Crystal record: La6CN2 (P-1)

The starting structure is a calculated one from the Alexandria database (agm005757782).

Method
PBEsol: plane-wave DFT (our DFT code), gave the structure
HSE06: hybrid DFT (our DFT code), at the PBEsol geometry
HISS: hybrid DFT (our DFT code), at the PBEsol geometry

Computing times, on virtual CPUs of a shared AMD EPYC server
Method | k-points | One run
PBEsol (our DFT code) | 9×4×4 | 84 s on 1 CPU
r2SCAN (VASP) | 9×4×4 | not given
HSE06 (our DFT code) | 9×4×4 | 2.6 min on 4 CPUs
HISS (our DFT code) | 9×4×4 | 2 min on 4 CPUs
One run is the wall time to compute the 9-atom cell from scratch, at fixed geometry with those k-points, plus any analysis of its bands, orbitals and charges, which differs between methods.

The formation energy's elemental references include diamond-cubic C. HSE06 tends to make a metal's bands too wide and its moments too large, so a GGA is often nearer to measurement. HISS tends to make a metal's bands too wide and its moments too large, so a GGA is often nearer to measurement. HISS is a doubly range-separated hybrid on PBE, with exact exchange only at middle range. The density of states is a broadened average over interpolated bands, and can be 20% or more from the value at the Fermi level itself.

Structure
The crystal is triclinic, P-1 (No. 2), with a = 3.637 Å, b = 7.677 Å, c = 8.997 Å, α = 110.2°, β = 100.2°, γ = 91.7°. Its sites are C 1a (0, 0, 0); N 2i (0.667, 0.333, 0.335); La 2i (0.140, 0.099, 0.309), 2i (0.195, 0.571, 0.365), 2i (0.530, 0.244, 0.033).

Properties
Formation energy (eV/atom): PBEsol gives −0.680
Volume per atom (Å³): PBEsol gives 25.65
Density of states at E_F (states/eV per atom): PBEsol gives 0.86, HSE06 gives 0.70, HISS gives 0.74
Highest phonon at Γ (cm⁻¹): PBEsol gives 378

It has no band gap in PBEsol, and the states at the Fermi level are mainly La d. It has none in HSE06 or HISS either. The machine-learned potential PET-OMAD-S has no result, as it relaxes the parent to another structure.

Stability
At 0 K, PBEsol finds almost no stiffness against one strain.